Trigonal HgCTe2 from first principles

HgCTe2 was modelled from HgCS2 (R3m; itself made from GaSe by substitution) by replacing S by Te.

How was it computed?
The geometry is from rev-vdW-DF2 (VASP, 520 eV cutoff) under symmetry constraints.

Computing times, on virtual CPUs of a shared server
Method | k-points | One run
rev-vdW-DF2 (VASP) | 13×13×13 | 4 min on 1 CPU
One run is the wall time to compute the 4-atom cell from scratch, at fixed geometry with those k-points, plus any analysis of its bands, orbitals and charges, which differs between methods.

A machine-learned potential finds that this structure, once disturbed, distorts and gains at least 82 meV per atom. The density of states is a broadened average over interpolated bands, and can be 20% or more from the value at the Fermi level itself. The formation energy's elemental references include diamond-cubic C. The Fermi velocity is from interpolated bands, which at times puts it 10 to 20% too low.

Where are the atoms?
The crystal is trigonal (R3m). Its primitive cell in JSON:
{"lattice_angstrom": [[-3.6597, 0.0, 0.0], [1.8298, -3.1694, 0.0], [1.8298, 1.0565, 8.2739]], "species": ["C", "Te", "Te", "Hg"], "fractional": [[0.1114, 0.0557, 0.1671], [0.5203, 0.7601, 0.2804], [0.1019, 0.5509, 0.6528], [0.9345, 0.9672, 0.9017]]}

What is known of its stability?
In rev-vdW-DF2 it is unstable against its elements.

What does the calculation predict?
Property | rev-vdW-DF2
Formation energy (eV/atom) | 0.877
Volume per atom (Å³) | 23.99
Density of states at E_F (states/eV per atom) | 0.51
Mean Fermi velocity (10⁵ m/s) | 4.5

It has no band gap in rev-vdW-DF2, and the states at the Fermi level are mainly Te p.